Relaxed structures: TiIrCoAl

In TiIrCoAl, every Ti atom was replaced by Nb, Ta or W. Each began in the structure of TiIrCoAl, and the atoms and the lattice relaxed within its symmetry.

TiIrCoAl (P4mm), relaxed in PBEsol (VASP):
{"group": "P4mm", "cell": {"a": 3.005, "c": 5.782}, "sites": [["Al", "1a", 0, 0, 0.0135], ["Co", "1b", 0.5, 0.5, 0.2529], ["Ir", "1b", 0.5, 0.5, 0.7521], ["Ti", "1a", 0, 0, 0.4815]]}

TiIrCoAl (P4mm), relaxed in PBE (Quantum ESPRESSO):
{"group": "P4mm", "cell": {"a": 3.037, "c": 5.842}, "sites": [["Al", "1a", 0, 0, 0.013], ["Co", "1b", 0.5, 0.5, 0.2517], ["Ir", "1b", 0.5, 0.5, 0.753], ["Ti", "1a", 0, 0, 0.4823]]}

WIrCoAl (P4mm), relaxed in PBE (Quantum ESPRESSO):
{"group": "P4mm", "cell": {"a": 2.808, "c": 6.803}, "sites": [["Al", "1a", 0, 0, 0.0153], ["Co", "1b", 0.5, 0.5, 0.2311], ["Ir", "1b", 0.5, 0.5, 0.7673], ["W", "1a", 0, 0, 0.4863]]}

WIrCoAl (P4mm), relaxed in r2SCAN (GPAW):
{"group": "P4mm", "cell": {"a": 2.792, "c": 6.767}, "sites": [["Al", "1a", 0, 0, 0.0152], ["Co", "1b", 0.5, 0.5, 0.2301], ["Ir", "1b", 0.5, 0.5, 0.768], ["W", "1a", 0, 0, 0.4867]]}

WIrCoAl (P4mm), held on the lattice of TiIrCoAl, spin-polarized, relaxed in PBEsol (VASP):
{"group": "P4mm", "cell": {"a": 3.005, "c": 5.782}, "sites": [["Al", "1a", 0, 0, 0.0173], ["Co", "1b", 0.5, 0.5, 0.2343], ["Ir", "1b", 0.5, 0.5, 0.7656], ["W", "1a", 0, 0, 0.4828]]}
